Relaxed structures: WPd4

In WPd4, every Pd atom was replaced by Cu or Au. Each began in the structure of WPd4, and the atoms and the lattice relaxed within its symmetry.

WPd4 (R-3m), relaxed in r2SCAN (our DFT code):
{"group": "R-3m", "cell": {"a": 2.773, "c": 33.899}, "sites": [["Pd", "6c", 0, 0, 0.2004], ["Pd", "6c", 0, 0, 0.3984], ["W", "3a", 0, 0, 0]]}

WPd4 (R-3m), relaxed in PBEsol (our DFT code):
{"group": "R-3m", "cell": {"a": 2.755, "c": 33.618}, "sites": [["Pd", "6c", 0, 0, 0.2003], ["Pd", "6c", 0, 0, 0.3987], ["W", "3a", 0, 0, 0]]}

WPd4 (R-3m), relaxed in OFR2 (VASP):
{"group": "R-3m", "cell": {"a": 2.758, "c": 33.696}, "sites": [["Pd", "6c", 0, 0, 0.2003], ["Pd", "6c", 0, 0, 0.3987], ["W", "3a", 0, 0, 0]]}

WPd4 (R-3m), relaxed in r2SCAN+SOC (our DFT code):
{"group": "R-3m", "cell": {"a": 2.773, "c": 33.897}, "sites": [["Pd", "6c", 0, 0, 0.2004], ["Pd", "6c", 0, 0, 0.3984], ["W", "3a", 0, 0, 0]]}

WPd4 (R-3m), relaxed in HSE06 (our DFT code):
{"group": "R-3m", "cell": {"a": 2.77, "c": 33.808}, "sites": [["Pd", "6c", 0, 0, 0.2007], ["Pd", "6c", 0, 0, 0.3982], ["W", "3a", 0, 0, 0]]}

WCu4 (R-3m), relaxed in PBEsol (our DFT code):
{"group": "R-3m", "cell": {"a": 2.63, "c": 31.427}, "sites": [["Cu", "6c", 0, 0, 0.1985], ["Cu", "6c", 0, 0, 0.4044], ["W", "3a", 0, 0, 0]]}

WCu4 (R-3m), relaxed in HSE06 (our DFT code):
{"group": "R-3m", "cell": {"a": 2.656, "c": 32.034}, "sites": [["Cu", "6c", 0, 0, 0.1986], ["Cu", "6c", 0, 0, 0.4042], ["W", "3a", 0, 0, 0]]}

WAu4 (R-3m), relaxed in PBEsol (our DFT code):
{"group": "R-3m", "cell": {"a": 2.854, "c": 35.403}, "sites": [["Au", "6c", 0, 0, 0.201], ["Au", "6c", 0, 0, 0.3977], ["W", "3a", 0, 0, 0]]}

WAu4 (R-3m), relaxed in OFR2 (VASP):
{"group": "R-3m", "cell": {"a": 2.858, "c": 35.585}, "sites": [["Au", "6c", 0, 0, 0.2012], ["Au", "6c", 0, 0, 0.3976], ["W", "3a", 0, 0, 0]]}

WAu4 (R-3m), relaxed in r2SCAN+SOC (our DFT code):
{"group": "R-3m", "cell": {"a": 2.867, "c": 35.726}, "sites": [["Au", "6c", 0, 0, 0.2012], ["Au", "6c", 0, 0, 0.3976], ["W", "3a", 0, 0, 0]]}

WAu4 (R-3m), relaxed in HSE06 (our DFT code):
{"group": "R-3m", "cell": {"a": 2.87, "c": 35.798}, "sites": [["Au", "6c", 0, 0, 0.2011], ["Au", "6c", 0, 0, 0.3976], ["W", "3a", 0, 0, 0]]}

WCu4 (R-3m), held on the lattice of WPd4, relaxed in r2SCAN (our DFT code):
{"group": "R-3m", "cell": {"a": 2.773, "c": 33.898}, "sites": [["Cu", "6c", 0, 0, 0.1996], ["Cu", "6c", 0, 0, 0.402], ["W", "3a", 0, 0, 0]]}

WCu4 (R-3m), held on the lattice of WPd4, relaxed in PBEsol (our DFT code):
{"group": "R-3m", "cell": {"a": 2.755, "c": 33.618}, "sites": [["Cu", "6c", 0, 0, 0.1995], ["Cu", "6c", 0, 0, 0.4021], ["W", "3a", 0, 0, 0]]}

WCu4 (R-3m), held on the lattice of WPd4, relaxed in HSE06 (our DFT code):
{"group": "R-3m", "cell": {"a": 2.77, "c": 33.809}, "sites": [["Cu", "6c", 0, 0, 0.1996], ["Cu", "6c", 0, 0, 0.402], ["W", "3a", 0, 0, 0]]}
